Cu2ZnSnSeTe3 (Ama2)

This crystal was built from Cu2CdSnSeTe3 (Cm) by rearranging the Se and Te atoms into a pattern of space group Ama2, then replacing Cd by Zn.

Method
We optimised the atoms and lattice with plane-wave r2SCAN in VASP, keeping the symmetry. For comparison we relaxed it with PBEsol (VASP) and the machine-learned potential PET-OMat-S.

Computing times, on virtual CPUs of a shared Intel Xeon server
Method | k-points | One run
r2SCAN (VASP) | 4×4×4 | not given
r2SCAN (GPAW) | 4×4×4 | 28 min on 8 CPUs
PBEsol (VASP) | 4×4×4 | not given
HSE06 (VASP) | 4×4×4 | not given
PET-OMat-S | n/a | under 1 s on 1 CPU
One run is the wall time to compute the 16-atom cell from scratch, at fixed geometry with those k-points, plus any analysis of its bands, orbitals and charges, which differs between methods. HSE06 (VASP) takes its exact exchange from every second k-point along each axis.

The density of states is a broadened average over interpolated bands, and can be 20% or more from the value at the Fermi level itself.

Structure
data_Cu2ZnSnSeTe3
_symmetry_space_group_name_H-M 'Ama2'
_symmetry_Int_Tables_number 40
_cell_length_a 8.536
_cell_length_b 8.493
_cell_length_c 12.044
_cell_angle_alpha 90
_cell_angle_beta 90
_cell_angle_gamma 90
loop_
_atom_site_label
_atom_site_fract_x
_atom_site_fract_y
_atom_site_fract_z
Cu1 0 0 0.7408
Cu2 0 0 0.2248
Te1 0.5117 0.247 0.3518
Zn1 0.25 0.2376 0.9931
Sn1 0.25 0.2547 0.491
Se1 0.25 0.0052 0.1207
Te2 0.25 0.4871 0.1266

Properties
Property | r2SCAN | PBEsol | PET-OMat-S
Formation energy (eV/atom) | −0.312 | −0.208 | −0.260
Volume per atom (Å³) | 27.29 | 26.68 | 28.04
Bulk modulus (GPa) | n/a | n/a | 47
Density of states within 0.4 eV of E_F (states/eV per atom) | 0.13 | 0.17 | n/a

It has no band gap in r2SCAN, and the states at the Fermi level are mainly Cu d and Te p.

Stability
At 0 K, PET-OMat-S finds no imaginary vibration at the zone centre.